Relaxed structures: YAgSi

Superlattices of YAgSi and YAgGe were built with (0001) interfaces. Each has n planes of Si and then n of Ge, and n was varied. Each stands free: its atoms and lattice relaxed, so the two kinds of layer share one in-plane lattice. The two pure crystals are given unstrained, in the same structure.

YAgSi (P63/mmc), unstable to distortion according to a learned potential, relaxed in r2SCAN (our DFT code):
{"group": "P6_3/mmc", "cell": {"a": 4.353, "c": 7.576}, "sites": [["Ag", "2c", "1/3", "2/3", 0.25], ["Si", "2d", "1/3", "2/3", 0.75], ["Y", "2a", 0, 0, 0]]}

YAgSi (P63/mmc), unstable to distortion according to a learned potential, relaxed in AM05 (VASP):
{"group": "P6_3/mmc", "cell": {"a": 4.331, "c": 7.369}, "sites": [["Ag", "2c", "1/3", "2/3", 0.25], ["Si", "2d", "1/3", "2/3", 0.75], ["Y", "2a", 0, 0, 0]]}

YAgSi (P63/mmc), unstable to distortion according to a learned potential, relaxed in r2SCAN+SOC (our DFT code):
{"group": "P6_3/mmc", "cell": {"a": 4.351, "c": 7.58}, "sites": [["Ag", "2c", "1/3", "2/3", 0.25], ["Si", "2d", "1/3", "2/3", 0.75], ["Y", "2a", 0, 0, 0]]}

YAgSi (P63/mmc), unstable to distortion according to a learned potential, relaxed in HISS (our DFT code):
{"group": "P6_3/mmc", "cell": {"a": 4.367, "c": 7.517}, "sites": [["Ag", "2c", "1/3", "2/3", 0.25], ["Si", "2d", "1/3", "2/3", 0.75], ["Y", "2a", 0, 0, 0]]}

Y2Ag2SiGe (P-6m2), 1 + 1 superlattice, unstable to distortion according to a learned potential, relaxed in PBEsol (our DFT code):
{"group": "P-6m2", "cell": {"a": 4.372, "c": 7.352}, "sites": [["Ag", "1a", 0, 0, 0], ["Ag", "1d", "1/3", "2/3", 0.5], ["Ge", "1b", 0, 0, 0.5], ["Si", "1c", "1/3", "2/3", 0], ["Y", "2i", "2/3", "1/3", 0.2487]]}

Y2Ag2SiGe (P-6m2), 1 + 1 superlattice, unstable to distortion according to a learned potential, relaxed in AM05 (VASP):
{"group": "P-6m2", "cell": {"a": 4.374, "c": 7.327}, "sites": [["Ag", "1a", 0, 0, 0], ["Ag", "1d", "1/3", "2/3", 0.5], ["Ge", "1b", 0, 0, 0.5], ["Si", "1c", "1/3", "2/3", 0], ["Y", "2i", "2/3", "1/3", 0.2486]]}

Y2Ag2SiGe (P-6m2), 1 + 1 superlattice, unstable to distortion according to a learned potential, relaxed in r2SCAN+SOC (our DFT code):
{"group": "P-6m2", "cell": {"a": 4.393, "c": 7.537}, "sites": [["Ag", "1a", 0, 0, 0], ["Ag", "1d", "1/3", "2/3", 0.5], ["Ge", "1b", 0, 0, 0.5], ["Si", "1c", "1/3", "2/3", 0], ["Y", "2i", "2/3", "1/3", 0.2488]]}

Y2Ag2SiGe (P-6m2), 1 + 1 superlattice, unstable to distortion according to a learned potential, relaxed in HSE06 (our DFT code):
{"group": "P-6m2", "cell": {"a": 4.413, "c": 7.484}, "sites": [["Ag", "1a", 0, 0, 0], ["Ag", "1d", "1/3", "2/3", 0.5], ["Ge", "1b", 0, 0, 0.5], ["Si", "1c", "1/3", "2/3", 0], ["Y", "2i", "2/3", "1/3", 0.2486]]}

Y2Ag2SiGe (P-6m2), 1 + 1 superlattice, unstable to distortion according to a learned potential, relaxed in HISS (our DFT code):
{"group": "P-6m2", "cell": {"a": 4.405, "c": 7.492}, "sites": [["Ag", "1a", 0, 0, 0], ["Ag", "1d", "1/3", "2/3", 0.5], ["Ge", "1b", 0, 0, 0.5], ["Si", "1c", "1/3", "2/3", 0], ["Y", "2i", "2/3", "1/3", 0.2488]]}

Y2Ag2SiGe (P-3m1), 2 + 2 superlattice, unstable to distortion according to a learned potential, relaxed in PBEsol (our DFT code):
{"group": "P-3m1", "cell": {"a": 4.373, "c": 14.69}, "sites": [["Ag", "2d", "1/3", "2/3", 0.1232], ["Ag", "2d", "1/3", "2/3", 0.6275], ["Ge", "2d", "1/3", "2/3", 0.3755], ["Si", "2d", "1/3", "2/3", 0.8752], ["Y", "1a", 0, 0, 0], ["Y", "1b", 0, 0, 0.5], ["Y", "2c", 0, 0, 0.2481]]}

Y2Ag2SiGe (P-3m1), 2 + 2 superlattice, unstable to distortion according to a learned potential, relaxed in HSE06 (our DFT code):
{"group": "P-3m1", "cell": {"a": 4.417, "c": 14.929}, "sites": [["Ag", "2d", "1/3", "2/3", 0.1236], ["Ag", "2d", "1/3", "2/3", 0.6267], ["Ge", "2d", "1/3", "2/3", 0.3749], ["Si", "2d", "1/3", "2/3", 0.8753], ["Y", "1a", 0, 0, 0], ["Y", "1b", 0, 0, 0.5], ["Y", "2c", 0, 0, 0.2483]]}

Y2Ag2SiGe (P-3m1), 2 + 2 superlattice, unstable to distortion according to a learned potential, relaxed in HISS (our DFT code):
{"group": "P-3m1", "cell": {"a": 4.406, "c": 14.969}, "sites": [["Ag", "2d", "1/3", "2/3", 0.1238], ["Ag", "2d", "1/3", "2/3", 0.6265], ["Ge", "2d", "1/3", "2/3", 0.3749], ["Si", "2d", "1/3", "2/3", 0.8753], ["Y", "1a", 0, 0, 0], ["Y", "1b", 0, 0, 0.5], ["Y", "2c", 0, 0, 0.2485]]}

YAgGe (P63/mmc), unstable to distortion according to a learned potential, relaxed in r2SCAN (our DFT code):
{"group": "P6_3/mmc", "cell": {"a": 4.433, "c": 7.507}, "sites": [["Ag", "2c", "1/3", "2/3", 0.25], ["Ge", "2d", "1/3", "2/3", 0.75], ["Y", "2a", 0, 0, 0]]}

YAgGe (P63/mmc), unstable to distortion according to a learned potential, relaxed in PBEsol (our DFT code):
{"group": "P6_3/mmc", "cell": {"a": 4.412, "c": 7.316}, "sites": [["Ag", "2c", "1/3", "2/3", 0.25], ["Ge", "2d", "1/3", "2/3", 0.75], ["Y", "2a", 0, 0, 0]]}

YAgGe (P63/mmc), unstable to distortion according to a learned potential, relaxed in r2SCAN+SOC (our DFT code):
{"group": "P6_3/mmc", "cell": {"a": 4.431, "c": 7.509}, "sites": [["Ag", "2c", "1/3", "2/3", 0.25], ["Ge", "2d", "1/3", "2/3", 0.75], ["Y", "2a", 0, 0, 0]]}

YAgGe (P63/mmc), unstable to distortion according to a learned potential, relaxed in HSE06 (our DFT code):
{"group": "P6_3/mmc", "cell": {"a": 4.45, "c": 7.469}, "sites": [["Ag", "2c", "1/3", "2/3", 0.25], ["Ge", "2d", "1/3", "2/3", 0.75], ["Y", "2a", 0, 0, 0]]}

YAgGe (P63/mmc), unstable to distortion according to a learned potential, relaxed in HISS (our DFT code):
{"group": "P6_3/mmc", "cell": {"a": 4.441, "c": 7.475}, "sites": [["Ag", "2c", "1/3", "2/3", 0.25], ["Ge", "2d", "1/3", "2/3", 0.75], ["Y", "2a", 0, 0, 0]]}
